Relaxed structures: Zr3Ni4Bi2Sb2

In Zr3Ni4Bi2Sb2, a fraction x of the Bi atoms was replaced by As. Every composition used one cell of 11 atoms with 2 of these sites, and the atoms and the lattice relaxed.

Zr3Ni4Bi2Sb2 (I-42m), relaxed in PBEsol (VASP):
{"group": "I-42m", "cell": {"a": 6.077, "c": 12.121}, "sites": [["Bi", "4c", 0, 0.5, 0], ["Ni", "8i", 0.2381, 0.2381, 0.867], ["Sb", "4e", 0, 0, 0.2626], ["Zr", "2a", 0, 0, 0], ["Zr", "4d", 0, 0.5, 0.25]]}

Zr3Ni4Bi2Sb2 (I-42m), relaxed in r2SCAN (VASP):
{"group": "I-42m", "cell": {"a": 6.121, "c": 12.205}, "sites": [["Bi", "4c", 0, 0.5, 0], ["Ni", "8i", 0.2381, 0.2381, 0.8667], ["Sb", "4e", 0, 0, 0.262], ["Zr", "2a", 0, 0, 0], ["Zr", "4d", 0, 0.5, 0.25]]}

Zr3Ni4Bi2Sb2 (I-42m), relaxed in GAM (VASP):
{"group": "I-42m", "cell": {"a": 6.175, "c": 12.404}, "sites": [["Bi", "4c", 0, 0.5, 0], ["Ni", "8i", 0.2437, 0.2437, 0.8674], ["Sb", "4e", 0, 0, 0.2558], ["Zr", "2a", 0, 0, 0], ["Zr", "4d", 0, 0.5, 0.25]]}

Zr3Ni4BiAsSb2 (I222), relaxed in PBEsol (VASP):
{"group": "I222", "cell": {"a": 5.954, "b": 6.083, "c": 11.77}, "sites": [["As", "2b", 0, 0.5, 0.5], ["Bi", "2d", 0, 0.5, 0], ["Ni", "8k", 0.2496, 0.2322, 0.873], ["Sb", "4i", 0, 0, 0.264], ["Zr", "2a", 0, 0, 0], ["Zr", "4j", 0, 0.5, 0.2537]]}

Zr3Ni4BiAsSb2 (I222), relaxed in r2SCAN (VASP):
{"group": "I222", "cell": {"a": 5.998, "b": 6.126, "c": 11.848}, "sites": [["As", "2b", 0, 0.5, 0.5], ["Bi", "2d", 0, 0.5, 0], ["Ni", "8k", 0.2492, 0.2323, 0.8725], ["Sb", "4i", 0, 0, 0.2636], ["Zr", "2a", 0, 0, 0], ["Zr", "4j", 0, 0.5, 0.254]]}

Zr3Ni4BiAsSb2 (I222), relaxed in GAM (VASP):
{"group": "I222", "cell": {"a": 6.025, "b": 6.166, "c": 12.023}, "sites": [["As", "2b", 0, 0.5, 0.5], ["Bi", "2d", 0, 0.5, 0], ["Ni", "8k", 0.244, 0.2631, 0.3742], ["Sb", "4i", 0, 0, 0.2573], ["Zr", "2a", 0, 0, 0], ["Zr", "4j", 0, 0.5, 0.2533]]}

Zr3Ni4As2Sb2 (I-42m), relaxed in GAM (VASP):
{"group": "I-42m", "cell": {"a": 6.008, "c": 11.63}, "sites": [["As", "4c", 0, 0.5, 0], ["Ni", "8i", 0.2497, 0.2497, 0.8806], ["Sb", "4e", 0, 0, 0.259], ["Zr", "2a", 0, 0, 0], ["Zr", "4d", 0, 0.5, 0.25]]}
